Relaxed structures: SrCaO4

Biaxial strain was applied to SrCaO4 in the (001) plane. Positive strain is tensile. Indices refer to the conventional cell of the ordered crystal (C2). The atoms and the rest of the lattice relaxed, so that the only stress is the imposed one.

SrCaO4 (C2), relaxed in r2SCAN-L (VASP):
{"group": "C2", "cell": {"a": 7.025, "b": 3.738, "c": 7.231, "beta": 118.37}, "sites": [["Ca", "2b", 0, 0.297, 0.5], ["O", "4c", 0.2306, 0.0007, 0.8212], ["O", "4c", 0.2496, 0.7964, 0.6483], ["Sr", "2a", 0, 0.0009, 0]]}

SrCaO4 (C2), relaxed in LDA (SIESTA):
{"group": "C2", "cell": {"a": 6.911, "b": 3.672, "c": 7.051, "beta": 118.17}, "sites": [["Ca", "2b", 0, 0.3041, 0.5], ["O", "4c", 0.2302, 0.9983, 0.8205], ["O", "4c", 0.2497, 0.798, 0.6475], ["Sr", "2a", 0, 0.9954, 0]]}

SrCaO4 (C2), -3% biaxial strain in the (001) plane, relaxed in r2SCAN (VASP):
{"group": "C2", "cell": {"a": 6.811, "b": 3.628, "c": 7.362, "beta": 117.1}, "sites": [["Ca", "2b", 0, 0.299, 0.5], ["O", "4c", 0.2266, 0.9971, 0.8179], ["O", "4c", 0.2465, 0.2994, 0.3475], ["Sr", "2a", 0, 0.0002, 0]]}

SrCaO4 (C2), -3% biaxial strain in the (001) plane, relaxed in PBEsol (VASP):
{"group": "C2", "cell": {"a": 6.76, "b": 3.616, "c": 7.284, "beta": 116.72}, "sites": [["Ca", "2b", 0, 0.2977, 0.5], ["O", "4c", 0.2286, 0.9993, 0.8182], ["O", "4c", 0.2478, 0.297, 0.3482], ["Sr", "2a", 0, 0.0018, 0]]}

SrCaO4 (C2), -3% biaxial strain in the (001) plane, relaxed in r2SCAN-L (VASP):
{"group": "C2", "cell": {"a": 6.814, "b": 3.625, "c": 7.352, "beta": 117.12}, "sites": [["Ca", "2b", 0, 0.2973, 0.5], ["O", "4c", 0.227, 0.9994, 0.8186], ["O", "4c", 0.2473, 0.2972, 0.3495], ["Sr", "2a", 0, 0.0017, 0]]}

SrCaO4 (C2), -3% biaxial strain in the (001) plane, relaxed in HSE06 (VASP):
{"group": "C2", "cell": {"a": 6.747, "b": 3.66, "c": 7.349, "beta": 116.32}, "sites": [["Ca", "2b", 0, 0.2934, 0.5], ["O", "4c", 0.2323, 0.0011, 0.8177], ["O", "4c", 0.2494, 0.2957, 0.3458], ["Sr", "2a", 0, 0.0049, 0]]}

SrCaO4 (C2), -3% biaxial strain in the (001) plane, relaxed in LDA (SIESTA):
{"group": "C2", "cell": {"a": 6.705, "b": 3.561, "c": 7.191, "beta": 116.96}, "sites": [["Ca", "2b", 0, 0.3035, 0.5], ["O", "4c", 0.226, 0.9971, 0.8175], ["O", "4c", 0.2467, 0.2987, 0.3495], ["Sr", "2a", 0, 0.9969, 0]]}

SrCaO4 (C2), -1.5% biaxial strain in the (001) plane, relaxed in r2SCAN (VASP):
{"group": "C2", "cell": {"a": 6.916, "b": 3.685, "c": 7.301, "beta": 117.72}, "sites": [["Ca", "2b", 0, 0.2986, 0.5], ["O", "4c", 0.2285, 0.9978, 0.8192], ["O", "4c", 0.2481, 0.2989, 0.3486], ["Sr", "2a", 0, 0, 0]]}

SrCaO4 (C2), -1.5% biaxial strain in the (001) plane, relaxed in PBEsol (VASP):
{"group": "C2", "cell": {"a": 6.864, "b": 3.672, "c": 7.221, "beta": 117.39}, "sites": [["Ca", "2b", 0, 0.2977, 0.5], ["O", "4c", 0.2303, 0.9997, 0.8194], ["O", "4c", 0.2492, 0.2968, 0.3492], ["Sr", "2a", 0, 0.0013, 0]]}

SrCaO4 (C2), -1.5% biaxial strain in the (001) plane, relaxed in r2SCAN-L (VASP):
{"group": "C2", "cell": {"a": 6.919, "b": 3.681, "c": 7.29, "beta": 117.76}, "sites": [["Ca", "2b", 0, 0.2972, 0.5], ["O", "4c", 0.2288, 0.9999, 0.8198], ["O", "4c", 0.2488, 0.2968, 0.3506], ["Sr", "2a", 0, 0.0013, 0]]}

SrCaO4 (C2), -1.5% biaxial strain in the (001) plane, relaxed in HSE06 (VASP):
{"group": "C2", "cell": {"a": 6.851, "b": 3.717, "c": 7.289, "beta": 116.99}, "sites": [["Ca", "2b", 0, 0.2931, 0.5], ["O", "4c", 0.2335, 0.0017, 0.8186], ["O", "4c", 0.2495, 0.7955, 0.6535], ["Sr", "2a", 0, 0.0047, 0]]}

SrCaO4 (C2), -1.5% biaxial strain in the (001) plane, relaxed in LDA (SIESTA):
{"group": "C2", "cell": {"a": 6.809, "b": 3.616, "c": 7.122, "beta": 117.58}, "sites": [["Ca", "2b", 0, 0.3038, 0.5], ["O", "4c", 0.2282, 0.9977, 0.819], ["O", "4c", 0.2486, 0.2984, 0.351], ["Sr", "2a", 0, 0.9962, 0]]}

SrCaO4 (C2), +1.5% biaxial strain in the (001) plane, relaxed in r2SCAN (VASP):
{"group": "C2", "cell": {"a": 7.127, "b": 3.797, "c": 7.183, "beta": 118.92}, "sites": [["Ca", "2b", 0, 0.2978, 0.5], ["O", "4c", 0.2322, 0.9994, 0.8218], ["O", "4c", 0.2487, 0.798, 0.6492], ["Sr", "2a", 0, 0.9996, 0]]}

SrCaO4 (C2), +1.5% biaxial strain in the (001) plane, relaxed in PBEsol (VASP):
{"group": "C2", "cell": {"a": 7.074, "b": 3.784, "c": 7.099, "beta": 118.68}, "sites": [["Ca", "2b", 0, 0.2976, 0.5], ["O", "4c", 0.2335, 0.0009, 0.8219], ["O", "4c", 0.2479, 0.7963, 0.6487], ["Sr", "2a", 0, 0.0001, 0]]}

SrCaO4 (C2), +1.5% biaxial strain in the (001) plane, relaxed in r2SCAN-L (VASP):
{"group": "C2", "cell": {"a": 7.13, "b": 3.793, "c": 7.171, "beta": 118.98}, "sites": [["Ca", "2b", 0, 0.2965, 0.5], ["O", "4c", 0.2323, 0.0014, 0.8225], ["O", "4c", 0.248, 0.796, 0.6472], ["Sr", "2a", 0, 0.0007, 0]]}

SrCaO4 (C2), +1.5% biaxial strain in the (001) plane, relaxed in HSE06 (VASP):
{"group": "C2", "cell": {"a": 7.06, "b": 3.83, "c": 7.182, "beta": 118.23}, "sites": [["Ca", "2b", 0, 0.2924, 0.5], ["O", "4c", 0.236, 0.0029, 0.8203], ["O", "4c", 0.2473, 0.7948, 0.6522], ["Sr", "2a", 0, 0.0043, 0]]}

SrCaO4 (C2), +1.5% biaxial strain in the (001) plane, relaxed in LDA (SIESTA):
{"group": "C2", "cell": {"a": 7.016, "b": 3.726, "c": 6.982, "beta": 118.79}, "sites": [["Ca", "2b", 0, 0.3047, 0.5], ["O", "4c", 0.232, 0.9987, 0.822], ["O", "4c", 0.2479, 0.7977, 0.6461], ["Sr", "2a", 0, 0.9945, 0]]}

SrCaO4 (C2), +3% biaxial strain in the (001) plane, relaxed in r2SCAN (VASP):
{"group": "C2", "cell": {"a": 7.232, "b": 3.853, "c": 7.125, "beta": 119.52}, "sites": [["Ca", "2b", 0, 0.2975, 0.5], ["O", "4c", 0.234, 0.0002, 0.8231], ["O", "4c", 0.2471, 0.7976, 0.6482], ["Sr", "2a", 0, 0.9991, 0]]}

SrCaO4 (C2), +3% biaxial strain in the (001) plane, relaxed in PBEsol (VASP):
{"group": "C2", "cell": {"a": 7.178, "b": 3.84, "c": 7.04, "beta": 119.31}, "sites": [["Ca", "2b", 0, 0.2978, 0.5], ["O", "4c", 0.235, 0.0015, 0.8231], ["O", "4c", 0.2465, 0.796, 0.6478], ["Sr", "2a", 0, 0.9992, 0]]}

SrCaO4 (C2), +3% biaxial strain in the (001) plane, relaxed in r2SCAN-L (VASP):
{"group": "C2", "cell": {"a": 7.236, "b": 3.85, "c": 7.112, "beta": 119.59}, "sites": [["Ca", "2b", 0, 0.2961, 0.5], ["O", "4c", 0.234, 0.0022, 0.8238], ["O", "4c", 0.2464, 0.7957, 0.6462], ["Sr", "2a", 0, 0.0002, 0]]}

SrCaO4 (C2), +3% biaxial strain in the (001) plane, relaxed in HSE06 (VASP):
{"group": "C2", "cell": {"a": 7.164, "b": 3.887, "c": 7.128, "beta": 118.84}, "sites": [["Ca", "2b", 0, 0.2921, 0.5], ["O", "4c", 0.2372, 0.0036, 0.8211], ["O", "4c", 0.2462, 0.7944, 0.6515], ["Sr", "2a", 0, 0.0039, 0]]}

SrCaO4 (C2), +3% biaxial strain in the (001) plane, relaxed in LDA (SIESTA):
{"group": "C2", "cell": {"a": 7.12, "b": 3.781, "c": 6.912, "beta": 119.42}, "sites": [["Ca", "2b", 0, 0.3055, 0.5], ["O", "4c", 0.2338, 0.9993, 0.8235], ["O", "4c", 0.2462, 0.7974, 0.6447], ["Sr", "2a", 0, 0.9932, 0]]}

SrCaO4 (C2), +3% biaxial strain in the (001) plane, other dimensions held, relaxed in r2SCAN (VASP):
{"group": "C2", "cell": {"a": 7.232, "b": 3.853, "c": 7.291, "beta": 119.03}, "sites": [["Ca", "2b", 0, 0.2912, 0.5], ["O", "4c", 0.2338, 0.0016, 0.8215], ["O", "4c", 0.2474, 0.7968, 0.6508], ["Sr", "2a", 0, 0.0041, 0]]}

SrCaO4 (C2), +3% biaxial strain in the (001) plane, other dimensions held, relaxed in PBEsol (VASP):
{"group": "C2", "cell": {"a": 7.178, "b": 3.84, "c": 7.207, "beta": 118.75}, "sites": [["Ca", "2b", 0, 0.2909, 0.5], ["O", "4c", 0.235, 0.003, 0.8215], ["O", "4c", 0.2468, 0.7953, 0.6506], ["Sr", "2a", 0, 0.0045, 0]]}

SrCaO4 (C2), +3% biaxial strain in the (001) plane, other dimensions held, relaxed in r2SCAN-L (VASP):
{"group": "C2", "cell": {"a": 7.236, "b": 3.85, "c": 7.28, "beta": 119.08}, "sites": [["Ca", "2b", 0, 0.2901, 0.5], ["O", "4c", 0.2338, 0.0035, 0.8221], ["O", "4c", 0.2468, 0.7949, 0.6488], ["Sr", "2a", 0, 0.0051, 0]]}

SrCaO4 (C2), +3% biaxial strain in the (001) plane, other dimensions held, relaxed in HSE06 (VASP):
{"group": "C2", "cell": {"a": 7.164, "b": 3.887, "c": 7.281, "beta": 118.31}, "sites": [["Ca", "2b", 0, 0.2857, 0.5], ["O", "4c", 0.2372, 0.0048, 0.8198], ["O", "4c", 0.2464, 0.7942, 0.6539], ["Sr", "2a", 0, 0.0085, 0]]}

SrCaO4 (C2), +3% biaxial strain in the (001) plane, other dimensions held, relaxed in LDA (SIESTA):
{"group": "C2", "cell": {"a": 7.12, "b": 3.781, "c": 7.1, "beta": 118.9}, "sites": [["Ca", "2b", 0, 0.299, 0.5], ["O", "4c", 0.2336, 0.0008, 0.8216], ["O", "4c", 0.2468, 0.7966, 0.648], ["Sr", "2a", 0, 0.9984, 0]]}
